Relaxed structures: HfTaCSi

Biaxial strain was applied to HfTaCSi in the (0001) plane. Positive strain is tensile. The atoms and the rest of the lattice relaxed, so that the only stress is the imposed one.

HfTaCSi (R3m), -1.2% biaxial strain in the (0001) plane, relaxed in PBE (GPAW):
{"group": "R3m", "cell": {"a": 3.168, "c": 20.346}, "sites": [["C", "3a", 0, 0, 0.2528], ["Hf", "3a", 0, 0, 0.5218], ["Si", "3a", 0, 0, 0.7467], ["Ta", "3a", 0, 0, 0.9787]]}

HfTaCSi (R3m), +1.2% biaxial strain in the (0001) plane, relaxed in PBE (GPAW):
{"group": "R3m", "cell": {"a": 3.245, "c": 19.736}, "sites": [["C", "3a", 0, 0, 0.747], ["Hf", "3a", 0, 0, 0.4787], ["Si", "3a", 0, 0, 0.2536], ["Ta", "3a", 0, 0, 0.0207]]}

HfTaCSi (R3m), +2.4% biaxial strain in the (0001) plane, relaxed in PBE (GPAW):
{"group": "R3m", "cell": {"a": 3.284, "c": 19.419}, "sites": [["C", "3a", 0, 0, 0.253], ["Hf", "3a", 0, 0, 0.521], ["Si", "3a", 0, 0, 0.7462], ["Ta", "3a", 0, 0, 0.9797]]}

HfTaCSi (R3m), +2.4% biaxial strain in the (0001) plane, other dimensions held, relaxed in PBE (GPAW):
{"group": "R3m", "cell": {"a": 3.284, "c": 20.058}, "sites": [["C", "3a", 0, 0, 0.2531], ["Hf", "3a", 0, 0, 0.5224], ["Si", "3a", 0, 0, 0.746], ["Ta", "3a", 0, 0, 0.9785]]}
